Relaxed structures: CaCdC2O6

In CaCdC2O6, one Ca atom in 4 was replaced by Ag or Lu. All runs used one cell of 40 atoms, in which the atoms and the lattice relaxed.

CaCdC2O6 (R-3), relaxed in r2SCAN+rVV10:
{"group": "R-3", "cell": {"a": 4.966, "c": 16.44}, "sites": [["C", "6c", 0, 0, 0.2474], ["Ca", "3a", 0, 0, 0], ["Cd", "3b", 0, 0, 0.5], ["O", "18f", 0.0011, 0.7416, 0.2481]]}

Ag substituting for Ca in CaCdC2O6 (R-3), 1 in 4, spin-polarized, relaxed in r2SCAN:
{"group": "R-3", "cell": {"a": 9.939, "c": 16.537}, "sites": [["Ag", "3a", 0, 0, 0], ["C", "6c", 0, 0, 0.2466], ["C", "18f", 0.0014, 0.5013, 0.7517], ["Ca", "9e", 0, 0.5, 0], ["Cd", "3b", 0, 0, 0.5], ["Cd", "9d", 0, 0.5, 0.5], ["O", "18f", 0.0006, 0.871, 0.2473], ["O", "18f", 0.0022, 0.6307, 0.7513], ["O", "18f", 0.0356, 0.2045, 0.0839], ["O", "18f", 0.0387, 0.8343, 0.5815]]}

Ag substituting for Ca in CaCdC2O6 (R-3), 1 in 4, spin-polarized, relaxed in PBEsol:
{"group": "R-3", "cell": {"a": 9.928, "c": 16.436}, "sites": [["Ag", "3a", 0, 0, 0], ["C", "6c", 0, 0, 0.2464], ["C", "18f", 0.0014, 0.5013, 0.7518], ["Ca", "9e", 0, 0.5, 0], ["Cd", "3b", 0, 0, 0.5], ["Cd", "9d", 0, 0.5, 0.5], ["O", "18f", 0.0011, 0.8707, 0.2472], ["O", "18f", 0.0016, 0.631, 0.7514], ["O", "18f", 0.0353, 0.2038, 0.0838], ["O", "18f", 0.0379, 0.8337, 0.5814]]}

Ag substituting for Ca in CaCdC2O6 (R-3), 1 in 4, spin-polarized, relaxed in r2SCAN+rVV10:
{"group": "R-3", "cell": {"a": 9.921, "c": 16.349}, "sites": [["Ag", "3a", 0, 0, 0], ["C", "6c", 0, 0, 0.2464], ["C", "18f", 0.0016, 0.5013, 0.7515], ["Ca", "9e", 0, 0.5, 0], ["Cd", "3b", 0, 0, 0.5], ["Cd", "9d", 0, 0.5, 0.5], ["O", "18f", 0.0012, 0.8711, 0.2471], ["O", "18f", 0.0023, 0.6309, 0.7511], ["O", "18f", 0.0352, 0.2041, 0.0836], ["O", "18f", 0.0385, 0.8341, 0.5816]]}

Lu substituting for Ca in CaCdC2O6 (R-3), 1 in 4, relaxed in r2SCAN:
{"group": "R-3", "cell": {"a": 9.966, "c": 16.751}, "sites": [["C", "6c", 0, 0, 0.2487], ["C", "18f", 0.0024, 0.5035, 0.7481], ["Ca", "9e", 0, 0.5, 0], ["Cd", "3b", 0, 0, 0.5], ["Cd", "9d", 0, 0.5, 0.5], ["Lu", "3a", 0, 0, 0], ["O", "18f", 0.001, 0.6312, 0.7502], ["O", "18f", 0.0013, 0.8714, 0.2484], ["O", "18f", 0.0386, 0.1984, 0.0775], ["O", "18f", 0.0396, 0.8295, 0.5824]]}

Lu substituting for Ca in CaCdC2O6 (R-3), 1 in 4, relaxed in PBEsol:
{"group": "R-3", "cell": {"a": 9.959, "c": 16.642}, "sites": [["C", "6c", 0, 0, 0.2484], ["C", "18f", 0.0021, 0.5036, 0.7483], ["Ca", "9e", 0, 0.5, 0], ["Cd", "3b", 0, 0, 0.5], ["Cd", "9d", 0, 0.5, 0.5], ["Lu", "3a", 0, 0, 0], ["O", "18f", 0.0002, 0.6316, 0.7506], ["O", "18f", 0.0015, 0.871, 0.2482], ["O", "18f", 0.0387, 0.1982, 0.0776], ["O", "18f", 0.039, 0.8296, 0.5825]]}

Lu substituting for Ca in CaCdC2O6 (R-3), 1 in 4, relaxed in r2SCAN+rVV10:
{"group": "R-3", "cell": {"a": 9.947, "c": 16.568}, "sites": [["C", "6c", 0, 0, 0.2487], ["C", "18f", 0.0023, 0.5032, 0.7483], ["Ca", "9e", 0, 0.5, 0], ["Cd", "3b", 0, 0, 0.5], ["Cd", "9d", 0, 0.5, 0.5], ["Lu", "3a", 0, 0, 0], ["O", "18f", 0.0009, 0.6312, 0.7502], ["O", "18f", 0.0013, 0.8711, 0.2484], ["O", "18f", 0.0381, 0.1983, 0.0779], ["O", "18f", 0.039, 0.8293, 0.5821]]}
